Relaxed structures: SnPtO4

In SnPtO4, one Sn atom in 4 was replaced by V, Sb or Bi. All runs used one cell of 24 atoms, in which the atoms and the lattice relaxed.

SnPtO4 (P2/m), relaxed in r2SCAN:
{"group": "P2/m", "cell": {"a": 4.623, "b": 3.197, "c": 4.665, "beta": 90.49}, "sites": [["O", "2m", 0.2953, 0, 0.3138], ["O", "2n", 0.1973, 0.5, 0.8248], ["Pt", "1a", 0, 0, 0], ["Sn", "1h", 0.5, 0.5, 0.5]]}

SnPtO4 (P2/m), relaxed in r2SCAN+rVV10:
{"group": "P2/m", "cell": {"a": 4.59, "b": 3.192, "c": 4.661, "beta": 90.41}, "sites": [["O", "2m", 0.2894, 0, 0.3194], ["O", "2n", 0.2041, 0.5, 0.8315], ["Pt", "1a", 0, 0, 0], ["Sn", "1h", 0.5, 0.5, 0.5]]}

V substituting for Sn in SnPtO4 (P2/m), 1 in 4, spin-polarized, relaxed in r2SCAN:
{"group": "C2/m", "cell": {"a": 9.189, "b": 12.657, "c": 6.495, "beta": 134.57}, "sites": [["O", "4i", 0.1875, 0, 0.181], ["O", "4i", 0.1967, 0.5, 0.1925], ["O", "8j", 0.0035, 0.1176, 0.3118], ["O", "8j", 0.0054, 0.374, 0.3105], ["O", "8j", 0.187, 0.2506, 0.181], ["Pt", "4g", 0, 0.1237, 0], ["Pt", "4g", 0, 0.3761, 0], ["Sn", "2d", 0, 0.5, 0.5], ["Sn", "4h", 0, 0.2465, 0.5], ["V", "2c", 0, 0, 0.5]]}

V substituting for Sn in SnPtO4 (P2/m), 1 in 4, spin-polarized, relaxed in PBEsol:
{"group": "C2/m", "cell": {"a": 9.156, "b": 12.679, "c": 6.475, "beta": 134.46}, "sites": [["O", "4i", 0.1862, 0, 0.1746], ["O", "4i", 0.1955, 0.5, 0.1886], ["O", "8j", 0.0058, 0.1162, 0.3141], ["O", "8j", 0.0105, 0.3739, 0.3149], ["O", "8j", 0.1853, 0.2506, 0.174], ["Pt", "4g", 0, 0.1235, 0], ["Pt", "4g", 0, 0.3762, 0], ["Sn", "2d", 0, 0.5, 0.5], ["Sn", "4h", 0, 0.2463, 0.5], ["V", "2c", 0, 0, 0.5]]}

V substituting for Sn in SnPtO4 (P2/m), 1 in 4, spin-polarized, relaxed in r2SCAN+rVV10:
{"group": "C2/m", "cell": {"a": 9.16, "b": 12.648, "c": 6.475, "beta": 134.61}, "sites": [["O", "4i", 0.1875, 0, 0.1818], ["O", "4i", 0.1968, 0.5, 0.1931], ["O", "8j", 0.0032, 0.1176, 0.3114], ["O", "8j", 0.0049, 0.3739, 0.31], ["O", "8j", 0.1869, 0.2506, 0.1817], ["Pt", "4g", 0, 0.1237, 0], ["Pt", "4g", 0, 0.3761, 0], ["Sn", "2d", 0, 0.5, 0.5], ["Sn", "4h", 0, 0.2465, 0.5], ["V", "2c", 0, 0, 0.5]]}

V substituting for Sn in SnPtO4 (P2/m), 1 in 4, spin-polarized, relaxed in B3LYP (doubtful):
{"group": "C2/m", "cell": {"a": 9.292, "b": 12.692, "c": 6.546, "beta": 134.66}, "sites": [["O", "4i", 0.1875, 0, 0.1859], ["O", "4i", 0.1974, 0.5, 0.1961], ["O", "8j", 0.0009, 0.1176, 0.3094], ["O", "8j", 0.0012, 0.3739, 0.3062], ["O", "8j", 0.1871, 0.2505, 0.1859], ["Pt", "4g", 0, 0.1235, 0], ["Pt", "4g", 0, 0.3758, 0], ["Sn", "2d", 0, 0.5, 0.5], ["Sn", "4h", 0, 0.2465, 0.5], ["V", "2c", 0, 0, 0.5]]}

Sb substituting for Sn in SnPtO4 (P2/m), 1 in 4, relaxed in r2SCAN:
{"group": "C2/m", "cell": {"a": 9.33, "b": 12.795, "c": 6.591, "beta": 134.94}, "sites": [["O", "4i", 0.0005, 0, 0.1877], ["O", "4i", 0.0005, 0.5, 0.1915], ["O", "8j", 0.0004, 0.2498, 0.1878], ["O", "8j", 0.1929, 0.378, 0.6931], ["O", "8j", 0.1957, 0.1252, 0.6961], ["Pt", "4g", 0, 0.1242, 0], ["Pt", "4g", 0, 0.3742, 0], ["Sb", "2d", 0, 0.5, 0.5], ["Sn", "2c", 0, 0, 0.5], ["Sn", "4h", 0, 0.2491, 0.5]]}

Sb substituting for Sn in SnPtO4 (P2/m), 1 in 4, relaxed in PBEsol:
{"group": "C2/m", "cell": {"a": 9.316, "b": 12.833, "c": 6.584, "beta": 134.97}, "sites": [["O", "4i", 0.1852, 0.5, 0.1851], ["O", "4i", 0.1876, 0, 0.1875], ["O", "8j", 0.0001, 0.3771, 0.3053], ["O", "8j", 0.0001, 0.125, 0.3035], ["O", "8j", 0.1854, 0.2504, 0.1853], ["Pt", "4g", 0, 0.1258, 0], ["Pt", "4g", 0, 0.3757, 0], ["Sb", "2d", 0, 0.5, 0.5], ["Sn", "2c", 0, 0, 0.5], ["Sn", "4h", 0, 0.2489, 0.5]]}

Sb substituting for Sn in SnPtO4 (P2/m), 1 in 4, relaxed in r2SCAN+rVV10:
{"group": "C2/m", "cell": {"a": 9.297, "b": 12.788, "c": 6.566, "beta": 134.91}, "sites": [["O", "4i", 0.0001, 0.5, 0.8128], ["O", "4i", 0.0001, 0, 0.8093], ["O", "8j", 0.0001, 0.2502, 0.8127], ["O", "8j", 0.193, 0.122, 0.6929], ["O", "8j", 0.1958, 0.3748, 0.6957], ["Pt", "4g", 0, 0.1258, 0], ["Pt", "4g", 0, 0.3758, 0], ["Sb", "2c", 0, 0, 0.5], ["Sn", "2d", 0, 0.5, 0.5], ["Sn", "4h", 0, 0.2508, 0.5]]}

Bi substituting for Sn in SnPtO4 (P2/m), 1 in 4, relaxed in r2SCAN:
{"group": "C2/m", "cell": {"a": 9.334, "b": 12.933, "c": 6.603, "beta": 134.39}, "sites": [["Bi", "2c", 0, 0, 0.5], ["O", "4i", 0.1764, 0.5, 0.1642], ["O", "4i", 0.1847, 0, 0.1772], ["O", "8j", 0.0078, 0.3764, 0.3121], ["O", "8j", 0.0083, 0.1326, 0.3076], ["O", "8j", 0.1857, 0.2497, 0.1759], ["Pt", "4g", 0, 0.127, 0], ["Pt", "4g", 0, 0.3745, 0], ["Sn", "2d", 0, 0.5, 0.5], ["Sn", "4h", 0, 0.2536, 0.5]]}

Bi substituting for Sn in SnPtO4 (P2/m), 1 in 4, relaxed in PBEsol:
{"group": "C2/m", "cell": {"a": 9.328, "b": 12.958, "c": 6.587, "beta": 134.37}, "sites": [["Bi", "2c", 0, 0, 0.5], ["O", "4i", 0.1747, 0.5, 0.1595], ["O", "4i", 0.1823, 0, 0.1761], ["O", "8j", 0.0091, 0.1327, 0.3074], ["O", "8j", 0.0092, 0.3764, 0.3126], ["O", "8j", 0.1838, 0.2498, 0.1731], ["Pt", "4g", 0, 0.1271, 0], ["Pt", "4g", 0, 0.3747, 0], ["Sn", "2d", 0, 0.5, 0.5], ["Sn", "4h", 0, 0.2536, 0.5]]}

Bi substituting for Sn in SnPtO4 (P2/m), 1 in 4, relaxed in r2SCAN+rVV10:
{"group": "C2/m", "cell": {"a": 9.295, "b": 12.921, "c": 6.582, "beta": 134.4}, "sites": [["Bi", "2c", 0, 0, 0.5], ["O", "4i", 0.1765, 0.5, 0.1637], ["O", "4i", 0.1847, 0, 0.1768], ["O", "8j", 0.0083, 0.3764, 0.3125], ["O", "8j", 0.0088, 0.1326, 0.3083], ["O", "8j", 0.1857, 0.2497, 0.1757], ["Pt", "4g", 0, 0.1269, 0], ["Pt", "4g", 0, 0.3745, 0], ["Sn", "2d", 0, 0.5, 0.5], ["Sn", "4h", 0, 0.2536, 0.5]]}
